Relaxed structures: InAs

In InAs, a fraction x of the In atoms was replaced by Ga. Every composition used one cell of 8 atoms with 4 of these sites, and the atoms and the lattice relaxed.

In3GaAs4 (P3m1), relaxed in PBEsol (VASP):
{"group": "P3m1", "cell": {"a": 4.224, "c": 13.918}, "sites": [["As", "1a", 0, 0, 0.4286], ["As", "1a", 0, 0, 0.941], ["As", "1c", "2/3", "1/3", 0.1985], ["As", "1c", "2/3", "1/3", 0.6848], ["Ga", "1a", 0, 0, 0.2513], ["In", "1a", 0, 0, 0.7519], ["In", "1c", "2/3", "1/3", 0.0083], ["In", "1c", "2/3", "1/3", 0.4956]]}

InGa3As4 (P3m1), relaxed in PBEsol (VASP):
{"group": "P3m1", "cell": {"a": 4.066, "c": 13.445}, "sites": [["As", "1b", "1/3", "2/3", 0.1991], ["As", "1b", "1/3", "2/3", 0.685], ["As", "1c", "2/3", "1/3", 0.4418], ["As", "1c", "2/3", "1/3", 0.9263], ["Ga", "1b", "1/3", "2/3", 0.5016], ["Ga", "1c", "2/3", "1/3", 0.2584], ["Ga", "1c", "2/3", "1/3", 0.7442], ["In", "1b", "1/3", "2/3", 0.0036]]}
